GdCo2Ni3 (Cmmm)

GdCo2Ni3 was modelled from YCo5 (P6/mmm) by replacing Y by Gd, then replacing 60% of the Co by Ni in an ordered pattern.

We optimised the atoms and lattice with plane-wave PBEsol in VASP, keeping the symmetry. We then ran r2SCAN (VASP) on the result. For comparison we relaxed it with the machine-learned potential PET-OMat-S.

Computing times, on virtual CPUs of a shared server
Method | k-points | One run
PBEsol (VASP) | 8×8×9 | 3.2 min on 16 CPUs
r2SCAN (VASP) | 8×8×9 | 13 min on 12 CPUs
PET-OMat-S | n/a | under 1 s on 1 CPU
One run is the wall time to compute the 6-atom cell from scratch, at fixed geometry with those k-points, plus any analysis of its bands, orbitals and charges, which differs between methods.

PBEsol: Without U the 4f levels lie too near the Fermi level. r2SCAN: Without U the 4f levels lie too near the Fermi level. Bulk GdCo2Ni3 was computed with parallel spins. At its relaxed geometry under PBEsol, one antiparallel start ends about 15 meV per magnetic atom lower, so the moment, gap and stability given are not the ground state's.

Property | PBEsol | PET-OMat-S | r2SCAN
Formation energy (eV/atom) | −0.207 | −0.196 | n/a
Spin moment per atom (μB) | 1.78 | n/a | 1.92
Volume per atom (Å³) | 13.17 | 13.76 | n/a
Bulk modulus (GPa) | n/a | 135 | n/a

It has no band gap in PBEsol, and the states at the Fermi level are mainly Co d and Ni d.

The measured lattice constant c is 3.9738 Å (Tedstone et al., 2019; on samples of about this composition whose sites are disordered), while PBEsol gives 3.930 Å for the parent's cell size.

At 0 K, PET-OMat-S finds no imaginary vibration in a supercell of 48 atoms. Its PBEsol energy of mixing from GdCo5 and GdNi5 in the P6/mmm structure is +6 meV/atom.

The crystal is orthorhombic (Cmmm). Its primitive cell in extended XYZ format, in Å:
6
Lattice="4.8815 0.1062 0 -2.3488 4.0682 0 0 0 3.9299" pbc="T T T"
Ni 0.088 2.763 0
Ni 2.445 1.412 0
Ni -1.174 2.034 1.965
Co 2.441 0.053 1.965
Co 1.266 2.087 1.965
Gd 0 0 0